Relaxed structures from a DFT study of Nb on Si's site in Si3N4 (P63/m)

They can include metastable forms and reference structures, such as a clean host or a free molecule. Learned potentials proposed many of the starting structures, and made any amorphous part.

A periodic cell (N48NbSi35, charge +1), relaxed in HSE06:
84
Lattice="3.8028 -6.5866 5.8122 -7.6055 0 5.8122 -3.8028 -6.5866 -5.8122" pbc="T T T"
N -2.77 -8.771 -2.177
N -2.424 -4.604 -2.172
N -6.238 -6.418 -2.139
Si -4.015 -3.919 -2.083
N -1.118 -11.037 -0.914
Si -3.578 -9.282 -0.733
N -5.147 -8.553 -0.711
N -9.006 -6.798 -0.733
N -1.437 -6.771 -0.732
Si -6.221 -5.446 -0.701
Si -1.584 -5.041 -0.716
N -4.816 -4.431 -0.663
N -1.37 -1.962 -0.735
Nb -0.331 -10.494 0.728
N -2.691 -8.857 0.729
N -7.592 -8.779 0.722
N 0.043 -8.626 0.725
Si -6.002 -8.109 0.731
Si -8.974 -7.741 0.725
Si -1.4 -7.671 0.729
N -6.2 -6.389 0.744
N -2.413 -4.595 0.738
N -3.789 -2.19 0.726
Si -2.195 -1.523 0.727
Si -4.002 -3.907 0.761
Si -2.514 -12.076 2.231
Si -5.421 -11.665 2.163
N -3.835 -10.988 2.178
Si -3.582 -9.28 2.189
N -5.152 -8.55 2.177
N -9.008 -6.797 2.186
N -1.44 -6.773 2.191
Si -6.212 -5.435 2.186
Si 1.383 -5.416 2.163
Si -9.158 -5.08 2.214
Si -1.586 -5.043 2.19
N -7.588 -4.388 2.19
N -4.817 -4.412 2.19
N 0.007 -4.381 2.185
Si -7.376 -2.673 2.181
Si 0.222 -2.666 2.177
N -1.362 -1.96 2.185
N -1.119 -11.047 2.367
Si -7.813 -10.486 3.539
N -6.24 -11.21 3.622
N -7.593 -8.779 3.639
N -2.773 -8.774 3.632
N -0.006 -8.8 3.623
Si -5.996 -8.099 3.63
Si 1.591 -8.13 3.618
Si -8.984 -7.74 3.637
Si -1.381 -7.742 3.632
N -6.195 -6.38 3.636
N 1.361 -6.415 3.587
N -2.428 -4.605 3.635
Si -4.011 -3.908 3.627
N -6.577 -2.168 3.63
N -3.792 -2.202 3.628
Si -2.201 -1.544 3.647
Si -5.168 -1.161 3.627
Si -5.359 -11.672 5.048
Si 1.293 -5.488 5.034
N -3.788 -10.977 5.076
Si -3.576 -9.263 5.086
N -5.158 -8.551 5.081
N -1.397 -6.796 5.083
Si -6.217 -5.408 5.069
Si -1.615 -5.074 5.082
N -7.6 -4.377 5.084
N -4.825 -4.39 5.061
N -0.027 -4.402 5.086
Si -7.385 -2.661 5.082
N -6.173 -11.243 6.537
N -2.773 -8.765 6.538
Si -5.938 -8.033 6.53
Si -1.372 -7.746 6.536
N 1.435 -6.366 6.537
N -6.149 -6.334 6.521
N -2.446 -4.627 6.528
Si -4.017 -3.903 6.501
N -6.58 -2.163 6.537
N -4.825 -4.398 7.938
N -5.162 -8.556 7.982
N -1.393 -6.795 7.986

A periodic cell (N48NbSi35, net moment 1 μB), relaxed in HSE06:
84
Lattice="3.8028 -6.5866 5.8122 -7.6055 0 5.8122 -3.8028 -6.5866 -5.8122" pbc="T T T"
N -2.769 -8.76 -2.169
N -2.409 -4.588 -2.164
N -6.248 -6.424 -2.128
Si -4.008 -3.924 -2.063
N -1.129 -11.034 -0.974
Si -3.566 -9.288 -0.723
N -5.137 -8.551 -0.702
N -8.996 -6.801 -0.731
N -1.455 -6.757 -0.729
Si -6.222 -5.444 -0.697
Si -1.578 -5.031 -0.715
N -1.366 -1.96 -0.728
N -4.807 -4.438 -0.635
Nb -0.431 -10.465 0.738
N -2.674 -8.865 0.738
N -7.585 -8.775 0.722
N 0.031 -8.565 0.738
Si -5.994 -8.105 0.74
Si -8.968 -7.73 0.733
Si -1.391 -7.652 0.739
N -2.4 -4.581 0.748
N -3.788 -2.19 0.74
Si -2.192 -1.518 0.735
N -6.197 -6.387 0.755
Si -3.996 -3.908 0.776
Si -2.484 -12.06 2.237
Si -5.411 -11.665 2.176
N -3.83 -10.992 2.179
Si -3.571 -9.289 2.196
N -5.141 -8.546 2.184
N -8.995 -6.796 2.198
N -1.466 -6.76 2.208
Si -6.217 -5.432 2.196
Si 1.398 -5.414 2.173
Si -9.181 -5.07 2.189
Si -1.577 -5.035 2.202
N -7.589 -4.388 2.203
N -4.811 -4.418 2.203
N 0.017 -4.377 2.195
Si -7.381 -2.676 2.189
Si 0.23 -2.662 2.186
N -1.358 -1.961 2.193
N -1.129 -11.049 2.444
Si -7.801 -10.489 3.539
N -6.226 -11.206 3.627
N -7.585 -8.776 3.637
N -2.776 -8.77 3.644
N -0.007 -8.798 3.649
Si -5.989 -8.099 3.64
Si 1.587 -8.127 3.623
Si -8.976 -7.735 3.645
Si -1.382 -7.742 3.641
N -6.188 -6.378 3.647
N 1.348 -6.418 3.592
N -2.418 -4.593 3.648
Si -4.004 -3.906 3.634
N -6.571 -2.169 3.637
N -3.787 -2.204 3.631
Si -5.162 -1.158 3.635
Si -2.197 -1.541 3.657
Si 1.324 -5.469 5.042
Si -5.379 -11.665 5.087
N -3.788 -10.979 5.081
Si -3.579 -9.268 5.096
N -5.154 -8.544 5.091
N -1.407 -6.796 5.094
Si -6.207 -5.406 5.082
Si -1.605 -5.073 5.094
N -7.59 -4.373 5.098
N -4.816 -4.386 5.065
N -0.023 -4.404 5.094
Si -7.38 -2.657 5.09
N -6.18 -11.265 6.543
N -2.771 -8.769 6.547
Si -5.958 -8.039 6.54
Si -1.373 -7.748 6.544
N 1.441 -6.369 6.544
N -6.124 -6.325 6.529
N -2.438 -4.625 6.537
Si -4.007 -3.899 6.503
N -6.576 -2.158 6.544
N -4.814 -4.391 7.929
N -5.159 -8.549 7.991
N -1.397 -6.798 7.991

A periodic cell (N48NbSi35, charge -1, net moment 2 μB), relaxed in HSE06:
84
Lattice="3.8028 -6.5866 5.8122 -7.6055 0 5.8122 -3.8028 -6.5866 -5.8122" pbc="T T T"
N -2.772 -8.759 -2.169
N -2.381 -4.562 -2.16
N -6.295 -6.442 -2.12
Si -4.007 -3.973 -2.089
N -1.101 -11.142 -1.008
Si -3.56 -9.299 -0.723
N -5.135 -8.554 -0.7
N -9.007 -6.793 -0.726
N -1.479 -6.742 -0.737
Si -6.228 -5.448 -0.704
Si -1.57 -5.019 -0.72
N -1.372 -1.963 -0.732
N -4.799 -4.463 -0.635
Nb -0.508 -10.327 0.736
N -2.664 -8.86 0.735
N -7.586 -8.77 0.723
N 0.059 -8.446 0.745
Si -5.994 -8.105 0.742
Si -8.972 -7.72 0.736
Si -1.391 -7.623 0.738
N -2.39 -4.571 0.749
N -3.795 -2.205 0.737
Si -2.204 -1.524 0.731
N -6.201 -6.39 0.757
Si -3.998 -3.921 0.769
Si -2.466 -12.07 2.231
Si -5.4 -11.662 2.178
N -3.82 -10.996 2.169
Si -3.565 -9.299 2.194
N -5.139 -8.548 2.185
N -8.995 -6.79 2.201
N -1.503 -6.749 2.217
Si -6.223 -5.435 2.198
Si 1.41 -5.41 2.184
Si -9.201 -5.051 2.168
Si -1.576 -5.028 2.206
N -7.586 -4.389 2.21
N -4.806 -4.431 2.203
N 0.021 -4.375 2.194
Si -7.377 -2.68 2.191
Si 0.228 -2.66 2.187
N -1.363 -1.964 2.193
N -1.081 -11.179 2.467
N -6.201 -11.191 3.621
Si -7.797 -10.523 3.568
N -2.773 -8.78 3.64
N -0.021 -8.828 3.634
Si -5.994 -8.109 3.648
Si 1.57 -8.143 3.612
Si -1.38 -7.753 3.633
Si -8.975 -7.735 3.648
N 1.297 -6.44 3.578
Si -4.002 -3.904 3.63
N -6.565 -2.17 3.64
N -3.792 -2.206 3.627
Si -5.161 -1.149 3.641
N -7.591 -8.789 3.656
N -6.189 -6.382 3.651
N -2.414 -4.582 3.651
Si -2.202 -1.542 3.66
Si 1.336 -5.481 5.041
Si -5.401 -11.645 5.111
N -3.787 -10.981 5.081
Si -3.575 -9.276 5.094
N -5.136 -8.529 5.091
N -1.42 -6.804 5.09
Si -6.194 -5.399 5.083
Si -1.602 -5.077 5.095
N -7.578 -4.369 5.105
N -4.807 -4.376 5.061
N -0.024 -4.41 5.093
Si -7.382 -2.651 5.09
N -6.186 -11.22 6.545
N -2.766 -8.777 6.547
Si -5.934 -8.012 6.542
Si -1.372 -7.752 6.543
N 1.388 -6.396 6.54
N -6.069 -6.295 6.53
N -2.434 -4.625 6.536
Si -4.003 -3.897 6.508
N -6.579 -2.152 6.546
N -4.806 -4.382 7.932
N -5.14 -8.534 7.993
N -1.409 -6.8 7.989

A periodic cell (N48NbSi35, charge -2, net moment 1 μB), relaxed in HSE06:
84
Lattice="3.8028 -6.5866 5.8122 -7.6055 0 5.8122 -3.8028 -6.5866 -5.8122" pbc="T T T"
N -2.777 -8.752 -2.168
N -6.313 -6.411 -2.179
N -2.339 -4.545 -2.14
Si -3.965 -3.971 -2.064
N -1.024 -11.177 -1.059
Si -6.235 -5.45 -0.754
Si -3.581 -9.285 -0.722
N -5.149 -8.527 -0.714
N -9.02 -6.787 -0.728
N -1.471 -6.745 -0.736
Si -1.549 -5.023 -0.71
N -1.374 -1.995 -0.727
N -4.795 -4.479 -0.633
Nb -0.609 -10.375 0.735
N -7.591 -8.765 0.714
N -2.692 -8.831 0.729
N 0.032 -8.481 0.743
Si -6.001 -8.088 0.731
Si -8.978 -7.714 0.735
Si -1.392 -7.636 0.74
N -6.219 -6.376 0.74
N -3.82 -2.249 0.745
Si -2.225 -1.584 0.733
N -2.387 -4.584 0.756
Si -4.007 -3.955 0.774
Si -2.395 -11.979 2.081
Si -5.374 -11.66 2.173
N -3.816 -10.976 2.173
Si -3.576 -9.287 2.184
N -5.145 -8.524 2.179
N -9.002 -6.784 2.201
N -1.497 -6.755 2.22
Si -6.238 -5.434 2.192
Si 1.423 -5.421 2.226
Si -9.216 -5.041 2.164
Si -1.566 -5.034 2.213
N -4.809 -4.45 2.212
N -7.595 -4.383 2.208
N 0.029 -4.382 2.195
Si -7.391 -2.673 2.193
Si 0.225 -2.668 2.192
N -1.372 -1.996 2.195
N -0.965 -11.255 2.513
Si -7.762 -10.514 3.54
N -6.17 -11.171 3.606
N -7.589 -8.777 3.631
N -2.777 -8.777 3.637
Si -5.997 -8.1 3.645
Si 1.57 -8.105 3.634
Si -1.374 -7.756 3.638
Si -8.977 -7.733 3.647
N 1.307 -6.413 3.633
N -2.419 -4.594 3.65
Si -3.999 -3.905 3.629
N -6.569 -2.17 3.642
N -3.796 -2.204 3.624
Si -2.214 -1.498 3.639
Si -5.161 -1.143 3.638
N -0.013 -8.822 3.657
N -6.196 -6.375 3.655
Si -5.41 -11.632 5.116
N -3.793 -10.975 5.086
Si -3.583 -9.273 5.092
N -5.146 -8.524 5.092
N -1.434 -6.809 5.094
Si -6.184 -5.409 5.102
Si -1.592 -5.079 5.091
N -7.56 -4.375 5.122
N -4.799 -4.383 5.061
N -0.034 -4.391 5.078
Si -7.381 -2.657 5.093
Si 1.391 -5.394 5.177
N -6.209 -11.216 6.545
N -2.778 -8.774 6.549
Si -1.371 -7.759 6.544
N 1.334 -6.493 6.536
N -2.424 -4.62 6.534
Si -3.994 -3.896 6.503
Si -5.965 -8.032 6.551
N -6.074 -6.308 6.551
N -6.58 -2.151 6.55
N -4.798 -4.378 7.92
N -5.153 -8.528 8.004
N -1.426 -6.803 7.985

A periodic cell (N48NbSi35, charge -3), relaxed in HSE06:
84
Lattice="3.8028 -6.5866 5.8122 -7.6055 0 5.8122 -3.8028 -6.5866 -5.8122" pbc="T T T"
N -2.807 -8.72 -2.216
N -6.346 -6.428 -2.156
N -2.27 -4.496 -2.124
Si -3.937 -4.076 -2.096
N -1.113 -11.03 -0.907
Si -3.624 -9.257 -0.778
N -1.443 -6.717 -0.759
N -5.201 -8.556 -0.738
N -9.041 -6.774 -0.731
Si -6.263 -5.461 -0.736
Si -1.518 -5.01 -0.704
N -4.797 -4.495 -0.657
N -1.374 -1.984 -0.745
N -2.717 -8.738 0.569
N -7.615 -8.768 0.691
N 0.037 -8.501 0.689
Si -8.977 -7.709 0.724
Si -1.383 -7.635 0.703
N -6.234 -6.384 0.733
N -3.82 -2.227 0.71
Si -2.227 -1.548 0.707
Si -5.985 -8.118 0.775
N -2.386 -4.578 0.751
Si -4.007 -3.942 0.752
Nb -0.7 -10.322 0.968
Si -2.349 -12.019 2.133
Si -2.909 -9.622 2.089
Si -5.399 -11.636 2.208
N -3.814 -11.068 2.239
N -5.181 -8.563 2.162
N -9.006 -6.767 2.181
N -1.455 -6.762 2.201
Si -6.229 -5.447 2.184
Si 1.412 -5.417 2.195
Si -9.206 -5.024 2.158
Si -1.573 -5.045 2.209
N -7.577 -4.381 2.204
N -4.803 -4.444 2.194
N 0.019 -4.374 2.192
Si -7.383 -2.675 2.169
Si 0.204 -2.649 2.163
N -1.399 -1.982 2.173
N -0.692 -11.651 2.498
N -6.245 -11.2 3.643
Si -7.816 -10.481 3.618
N 0 -8.891 3.58
N -7.614 -8.76 3.637
Si -5.977 -8.121 3.565
Si 1.575 -8.148 3.6
Si -1.363 -7.799 3.607
Si -8.984 -7.716 3.628
N -6.194 -6.371 3.648
N 1.336 -6.425 3.61
N -2.426 -4.606 3.648
Si -4.007 -3.908 3.627
N -6.577 -2.162 3.627
N -3.822 -2.207 3.601
Si -2.24 -1.51 3.637
Si -5.175 -1.128 3.628
N -2.753 -8.792 3.652
Si -5.433 -11.611 5.136
N -3.807 -10.97 5.087
Si -3.604 -9.264 5.052
N -5.156 -8.518 5.061
N -1.403 -6.817 5.066
Si -6.176 -5.417 5.085
Si 1.349 -5.425 5.092
Si -1.602 -5.087 5.099
N -7.536 -4.362 5.137
N -4.793 -4.39 5.071
N -0.042 -4.387 5.08
Si -7.378 -2.648 5.078
N -2.785 -8.772 6.524
Si -5.963 -8.049 6.51
Si -1.389 -7.751 6.529
N 1.366 -6.446 6.499
N -6.079 -6.315 6.54
N -2.44 -4.642 6.543
Si -4.001 -3.89 6.529
N -6.594 -2.135 6.532
N -6.199 -11.143 6.561
N -5.144 -8.525 7.973
N -1.455 -6.799 7.976
N -4.811 -4.38 7.963

A periodic cell (N48NbSi35, charge -4, net moment 1 μB), relaxed in HSE06:
84
Lattice="3.8028 -6.5866 5.8122 -7.6055 0 5.8122 -3.8028 -6.5866 -5.8122" pbc="T T T"
N -2.781 -8.691 -2.178
N -6.221 -6.385 -2.159
N -2.418 -4.604 -1.975
N -1.181 -10.922 -0.918
N -8.846 -6.703 -0.821
Si -3.57 -9.236 -0.72
N -5.173 -8.524 -0.709
N -1.355 -6.813 -0.661
Si -6.243 -5.392 -0.723
N -4.814 -4.399 -0.653
N -1.337 -1.933 -0.72
Si -1.558 -5.1 -0.629
N -7.673 -8.665 0.711
N -2.775 -8.735 0.732
Si -6.082 -8.063 0.732
Si -9.296 -7.407 0.744
N -6.179 -6.327 0.74
N -3.754 -2.19 0.73
Si -2.17 -1.463 0.731
Nb 0.233 -11.143 0.751
N 0.096 -8.776 0.769
Si -1.274 -7.829 0.751
N -10.727 -6.29 0.77
N -2.408 -4.625 0.804
Si -3.99 -3.912 0.757
N -3.849 -10.956 2.132
Si -2.449 -11.973 2.217
Si -3.584 -9.249 2.171
N -5.17 -8.512 2.168
N -1.377 -6.806 2.191
Si -6.26 -5.4 2.197
Si 1.42 -5.399 2.181
Si -1.564 -5.092 2.215
N -4.823 -4.393 2.193
N 0.009 -4.383 2.22
Si 0.24 -2.662 2.186
Si -7.353 -2.63 2.201
N -1.352 -1.948 2.186
N -8.812 -6.698 2.302
Si -9.27 -4.956 2.261
N -7.586 -4.319 2.25
N -1.187 -10.917 2.403
N -6.25 -11.191 3.463
Si -7.816 -10.482 3.62
N -7.566 -8.767 3.648
N -2.79 -8.701 3.627
Si -5.993 -8.086 3.639
Si 1.605 -8.097 3.634
Si -1.348 -7.748 3.631
N -6.146 -6.352 3.65
N 1.364 -6.388 3.611
N -2.443 -4.635 3.628
Si -4.012 -3.894 3.623
N -3.769 -2.196 3.59
Si -2.193 -1.498 3.644
Si -5.118 -1.105 3.635
Si -0.199 -10.51 3.673
N 0.026 -8.78 3.686
Si -8.922 -7.706 3.655
N -6.54 -2.131 3.658
Si -5.471 -11.543 5.022
N -3.787 -10.915 5.028
Si -3.569 -9.227 5.083
N -5.124 -8.485 5.089
N -1.396 -6.78 5.08
Si -6.192 -5.407 5.099
Si 1.354 -5.387 5.051
Si -1.619 -5.052 5.078
N -7.585 -4.387 5.126
N -4.824 -4.354 5.061
N -0.051 -4.363 5.079
Si -7.361 -2.667 5.104
N -2.747 -8.739 6.541
Si -1.334 -7.74 6.524
N -6.127 -6.34 6.543
N 1.359 -6.337 6.538
N -2.485 -4.59 6.476
Si -4.056 -3.77 6.517
Si -6.006 -8.094 6.55
N -6.53 -2.276 6.551
N -1.382 -6.786 7.948
Si -1.618 -5.057 7.901
N -4.826 -4.351 7.943
N -5.11 -8.479 8.01

A periodic cell (N48NbSi35, charge -5), relaxed in HSE06:
84
Lattice="3.8028 -6.5866 5.8122 -7.6055 0 5.8122 -3.8028 -6.5866 -5.8122" pbc="T T T"
N -2.778 -8.685 -2.176
N -6.244 -6.39 -2.183
N -2.334 -4.605 -1.917
N -1.205 -10.908 -0.895
N -8.922 -6.698 -0.798
Si -6.205 -5.374 -0.757
Si -3.567 -9.242 -0.72
N -5.168 -8.524 -0.72
N -4.758 -4.43 -0.742
N -1.328 -1.928 -0.72
N -1.331 -6.825 -0.646
Si -1.514 -5.114 -0.584
N -7.647 -8.671 0.711
N -2.779 -8.729 0.728
Si -6.07 -8.062 0.732
N -6.165 -6.323 0.718
Si -3.981 -3.941 0.689
N -3.755 -2.211 0.715
Si -2.18 -1.476 0.725
Nb 0.246 -11.041 0.829
N 0.117 -8.747 0.775
Si -1.274 -7.835 0.762
Si -9.372 -7.339 0.78
N -2.389 -4.634 0.821
N -10.762 -6.232 0.909
N -3.923 -10.978 2.109
Si -2.516 -11.976 2.191
Si -3.556 -9.292 2.174
N -5.152 -8.519 2.166
N -1.371 -6.812 2.2
Si -6.249 -5.403 2.179
Si 1.427 -5.395 2.187
Si -1.562 -5.1 2.231
N -4.808 -4.396 2.159
N 0.012 -4.384 2.227
Si 0.236 -2.66 2.194
Si -7.342 -2.642 2.202
N -1.36 -1.957 2.184
N -8.792 -6.688 2.321
Si -9.283 -4.929 2.291
N -7.565 -4.323 2.267
N -1.386 -10.804 2.371
Si -0.098 -10.558 3.442
N -6.277 -11.211 3.468
N -2.8 -8.689 3.633
Si -5.978 -8.091 3.631
Si 1.609 -8.099 3.628
Si -1.333 -7.777 3.633
N -6.127 -6.353 3.644
N 1.374 -6.384 3.614
N -2.447 -4.64 3.632
Si -4.013 -3.891 3.6
N -3.775 -2.191 3.59
Si -2.198 -1.497 3.64
Si -7.825 -10.487 3.651
N -7.555 -8.77 3.657
N 0.045 -8.795 3.656
Si -8.907 -7.707 3.662
N -6.537 -2.144 3.664
Si -5.13 -1.106 3.657
N -3.783 -10.926 5.01
N -4.819 -4.341 5.048
Si -5.512 -11.516 5.053
Si -3.564 -9.242 5.078
N -5.112 -8.481 5.088
N -1.39 -6.798 5.079
Si -6.166 -5.408 5.093
Si 1.352 -5.387 5.06
Si -1.627 -5.07 5.081
N -0.065 -4.369 5.077
Si -7.356 -2.67 5.11
N -7.55 -4.39 5.165
N -2.741 -8.754 6.538
Si -1.328 -7.756 6.526
N 1.314 -6.361 6.528
N -6.099 -6.331 6.544
N -2.517 -4.632 6.468
Si -4.055 -3.76 6.517
Si -5.979 -8.084 6.552
N -6.544 -2.243 6.561
Si -1.672 -5.082 7.901
N -4.835 -4.331 7.949
N -5.083 -8.461 8.012
N -1.401 -6.807 7.958

A periodic cell (N48NbSi35, charge +1), relaxed in DD-RSH-CAM:
84
Lattice="3.8028 -6.5866 5.8122 -7.6055 0 5.8122 -3.8028 -6.5866 -5.8122" pbc="T T T"
N -2.777 -8.772 -2.177
N -2.42 -4.608 -2.173
N -6.235 -6.411 -2.14
Si -4.009 -3.919 -2.084
N -1.11 -11.033 -0.907
Si -3.586 -9.28 -0.733
N -5.154 -8.551 -0.712
N -9.006 -6.805 -0.733
N -1.437 -6.776 -0.732
Si -6.217 -5.441 -0.701
Si -1.581 -5.047 -0.716
N -4.811 -4.428 -0.665
N -1.374 -1.959 -0.735
Nb -0.314 -10.495 0.728
N -2.701 -8.852 0.729
N -7.593 -8.78 0.722
N 0.04 -8.627 0.725
Si -6.005 -8.104 0.731
Si -8.977 -7.747 0.725
Si -1.404 -7.674 0.729
N -6.198 -6.384 0.744
N -2.409 -4.599 0.738
N -3.791 -2.191 0.726
Si -2.199 -1.518 0.727
Si -3.997 -3.908 0.76
Si -2.508 -12.069 2.23
Si -5.417 -11.67 2.163
N -3.834 -10.987 2.179
Si -3.589 -9.279 2.189
N -5.158 -8.548 2.177
N -9.008 -6.804 2.186
N -1.44 -6.778 2.19
Si -6.207 -5.43 2.186
Si 1.385 -5.411 2.162
Si -9.152 -5.087 2.215
Si -1.583 -5.049 2.19
N -7.587 -4.388 2.19
N -4.811 -4.41 2.19
N 0.006 -4.381 2.184
Si -7.383 -2.672 2.181
Si 0.215 -2.666 2.177
N -1.367 -1.957 2.184
N -1.111 -11.042 2.361
Si -7.808 -10.488 3.54
N -6.236 -11.214 3.622
N -7.594 -8.781 3.639
N -2.779 -8.775 3.632
N -0.006 -8.8 3.624
Si -5.999 -8.094 3.63
Si 1.588 -8.122 3.618
Si -8.988 -7.746 3.637
Si -1.385 -7.747 3.632
N -6.193 -6.375 3.636
N 1.363 -6.408 3.589
N -2.424 -4.609 3.635
Si -4.005 -3.908 3.628
N -6.582 -2.171 3.63
N -3.793 -2.203 3.628
Si -2.205 -1.538 3.647
Si -5.172 -1.167 3.627
Si -5.353 -11.68 5.047
Si 1.298 -5.48 5.035
N -3.787 -10.977 5.076
Si -3.582 -9.262 5.086
N -5.163 -8.547 5.082
N -1.4 -6.801 5.083
Si -6.214 -5.403 5.07
Si -1.612 -5.079 5.082
N -7.6 -4.377 5.084
N -4.819 -4.39 5.062
N -0.027 -4.401 5.085
Si -7.391 -2.661 5.082
N -6.164 -11.249 6.537
N -2.779 -8.766 6.538
Si -5.943 -8.027 6.531
Si -1.376 -7.751 6.536
N 1.433 -6.361 6.538
N -6.15 -6.329 6.521
N -2.441 -4.631 6.528
Si -4.011 -3.904 6.502
N -6.586 -2.165 6.537
N -4.82 -4.397 7.939
N -5.167 -8.552 7.982
N -1.395 -6.8 7.986

A periodic cell (N48NbSi35, net moment 1 μB), relaxed in DD-RSH-CAM:
84
Lattice="3.8028 -6.5866 5.8122 -7.6055 0 5.8122 -3.8028 -6.5866 -5.8122" pbc="T T T"
N -2.776 -8.761 -2.17
N -2.407 -4.593 -2.166
N -6.245 -6.419 -2.128
Si -4.005 -3.925 -2.066
N -1.125 -11.031 -0.967
Si -3.573 -9.286 -0.724
N -5.144 -8.55 -0.702
N -8.994 -6.809 -0.732
N -1.454 -6.761 -0.73
Si -6.216 -5.439 -0.695
Si -1.576 -5.036 -0.717
N -1.371 -1.955 -0.728
N -4.801 -4.435 -0.637
Nb -0.405 -10.467 0.738
N -2.684 -8.86 0.738
N -7.585 -8.777 0.723
N 0.027 -8.561 0.738
Si -5.998 -8.102 0.74
Si -8.971 -7.737 0.733
Si -1.395 -7.654 0.739
N -2.397 -4.585 0.748
N -3.789 -2.189 0.74
Si -2.197 -1.51 0.735
N -6.194 -6.383 0.755
Si -3.99 -3.907 0.775
Si -2.481 -12.054 2.24
Si -5.408 -11.669 2.177
N -3.83 -10.991 2.18
Si -3.577 -9.288 2.197
N -5.147 -8.545 2.185
N -8.993 -6.805 2.199
N -1.465 -6.764 2.209
Si -6.211 -5.428 2.197
Si 1.399 -5.409 2.171
Si -9.172 -5.079 2.19
Si -1.576 -5.039 2.202
N -7.585 -4.388 2.204
N -4.804 -4.415 2.203
N 0.016 -4.376 2.194
Si -7.388 -2.675 2.189
Si 0.222 -2.66 2.186
N -1.363 -1.956 2.193
N -1.125 -11.045 2.437
Si -7.798 -10.493 3.542
N -6.223 -11.212 3.628
N -7.586 -8.779 3.639
N -2.782 -8.77 3.644
N -0.008 -8.798 3.648
Si -5.993 -8.096 3.641
Si 1.583 -8.121 3.623
Si -8.979 -7.742 3.646
Si -1.386 -7.746 3.641
N -6.186 -6.374 3.647
N 1.35 -6.412 3.591
N -2.414 -4.597 3.648
Si -3.998 -3.906 3.635
N -6.577 -2.17 3.636
N -3.787 -2.205 3.631
Si -5.166 -1.165 3.635
Si -2.201 -1.535 3.657
Si 1.327 -5.463 5.039
Si -5.371 -11.675 5.086
N -3.784 -10.979 5.08
Si -3.586 -9.267 5.096
N -5.16 -8.541 5.093
N -1.408 -6.801 5.094
Si -6.205 -5.401 5.081
Si -1.603 -5.077 5.094
N -7.591 -4.372 5.096
N -4.81 -4.385 5.066
N -0.023 -4.403 5.093
Si -7.387 -2.656 5.089
N -6.163 -11.277 6.543
N -2.777 -8.77 6.547
Si -5.965 -8.032 6.54
Si -1.377 -7.752 6.544
N 1.44 -6.361 6.544
N -6.126 -6.318 6.529
N -2.434 -4.629 6.537
Si -4.001 -3.901 6.505
N -6.582 -2.159 6.544
N -4.81 -4.391 7.931
N -5.164 -8.545 7.99
N -1.398 -6.803 7.992

A periodic cell (N48NbSi35, charge -1, net moment 2 μB), relaxed in DD-RSH-CAM:
84
Lattice="3.8028 -6.5866 5.8122 -7.6055 0 5.8122 -3.8028 -6.5866 -5.8122" pbc="T T T"
N -2.779 -8.759 -2.169
N -2.382 -4.569 -2.162
N -6.291 -6.438 -2.117
Si -4.008 -3.973 -2.089
N -1.107 -11.132 -1.008
Si -3.566 -9.298 -0.723
N -5.14 -8.554 -0.699
N -9.003 -6.803 -0.728
N -1.478 -6.746 -0.738
Si -6.222 -5.444 -0.702
Si -1.57 -5.024 -0.723
N -1.378 -1.958 -0.732
N -4.794 -4.458 -0.633
Nb -0.478 -10.333 0.736
N -2.669 -8.858 0.736
N -7.586 -8.773 0.723
N 0.056 -8.441 0.745
Si -5.997 -8.102 0.743
Si -8.974 -7.727 0.736
Si -1.392 -7.624 0.738
N -2.388 -4.576 0.749
N -3.795 -2.203 0.738
Si -2.207 -1.515 0.732
N -6.197 -6.386 0.758
Si -3.992 -3.919 0.769
Si -2.465 -12.065 2.237
Si -5.4 -11.667 2.179
N -3.822 -10.996 2.171
Si -3.57 -9.298 2.194
N -5.144 -8.547 2.186
N -8.992 -6.8 2.202
N -1.5 -6.752 2.217
Si -6.216 -5.431 2.199
Si 1.411 -5.404 2.181
Si -9.191 -5.061 2.17
Si -1.574 -5.032 2.206
N -7.581 -4.389 2.212
N -4.799 -4.428 2.203
N 0.02 -4.374 2.194
Si -7.384 -2.679 2.19
Si 0.221 -2.658 2.187
N -1.368 -1.959 2.193
N -1.09 -11.165 2.469
N -6.201 -11.199 3.623
Si -7.798 -10.527 3.567
N -2.78 -8.778 3.641
N -0.021 -8.827 3.634
Si -5.997 -8.106 3.649
Si 1.566 -8.136 3.611
Si -1.384 -7.756 3.634
Si -8.978 -7.741 3.648
N 1.3 -6.434 3.576
Si -3.996 -3.905 3.631
N -6.572 -2.171 3.639
N -3.791 -2.207 3.627
Si -5.164 -1.156 3.64
N -7.591 -8.792 3.656
N -6.186 -6.377 3.651
N -2.411 -4.586 3.651
Si -2.206 -1.537 3.661
Si 1.337 -5.475 5.036
Si -5.39 -11.655 5.108
N -3.782 -10.981 5.078
Si -3.582 -9.275 5.094
N -5.142 -8.526 5.092
N -1.419 -6.808 5.09
Si -6.192 -5.393 5.082
Si -1.599 -5.081 5.095
N -7.581 -4.368 5.102
N -4.802 -4.375 5.061
N -0.024 -4.41 5.092
Si -7.389 -2.65 5.089
N -6.162 -11.236 6.545
N -2.772 -8.777 6.547
Si -5.941 -8.004 6.541
Si -1.376 -7.755 6.543
N 1.391 -6.386 6.541
N -6.073 -6.288 6.528
N -2.431 -4.63 6.536
Si -3.998 -3.899 6.509
N -6.585 -2.154 6.546
N -4.802 -4.383 7.931
N -5.147 -8.532 7.991
N -1.408 -6.805 7.99
